Crystal record: SnGe14Si (R3m)

The starting structure is that of Ge (Fd-3m), with 1/16 of the Ge replaced by Sn and 1/16 of the Ge replaced by Si in one ordered arrangement.

We optimised the atoms and lattice with plane-wave r2SCAN in VASP, keeping the symmetry. For comparison we relaxed it with the machine-learned potential PET-MAD-S 1.6.

Computing times, on virtual CPUs of a shared AMD EPYC server
Method | k-points | One run
r2SCAN (VASP) | 7×7×7 | 7.4 min on 16 CPUs
PET-MAD-S 1.6 | n/a | under 1 s on 1 CPU
One run is the wall time to compute the 16-atom cell from scratch, at fixed geometry with those k-points, plus any analysis of its bands, orbitals and charges, which differs between methods.

Method | Formation energy (eV/atom) | Volume per atom (Å³) | Bulk modulus (GPa)
r2SCAN | 0.029 | 23.39 | n/a
PET-MAD-S 1.6 | 0.022 | 23.53 | 60

It has no band gap in r2SCAN.

At 0 K, PET-MAD-S 1.6 finds no imaginary vibration in a supercell of 64 atoms. In r2SCAN it is unstable against its elements.

The crystal is trigonal (R3m). Its primitive cell in POSCAR format:
SnGe14Si
1.0
2.0223 3.5028 0
-2.0223 3.5028 0
0 -2.3352 26.4146
Si Ge Sn
1 14 1
Direct
0.9684 0.9684 0.9053
0.9988 0.9988 0.9963
0.3423 0.3423 0.0268
0.3733 0.3733 0.1199
0.7168 0.7168 0.1503
0.7478 0.7478 0.2435
0.0914 0.0914 0.2741
0.4711 0.4711 0.4134
0.502 0.502 0.5059
0.8455 0.8455 0.5365
0.8765 0.8765 0.6296
0.22 0.22 0.6601
0.2511 0.2511 0.7533
0.5945 0.5945 0.7836
0.6257 0.6257 0.877
0.1247 0.1247 0.3742

Si has 4 Ge at 2.40 to 2.45 Å; Sn has 4 Ge at 2.55 to 2.64 Å.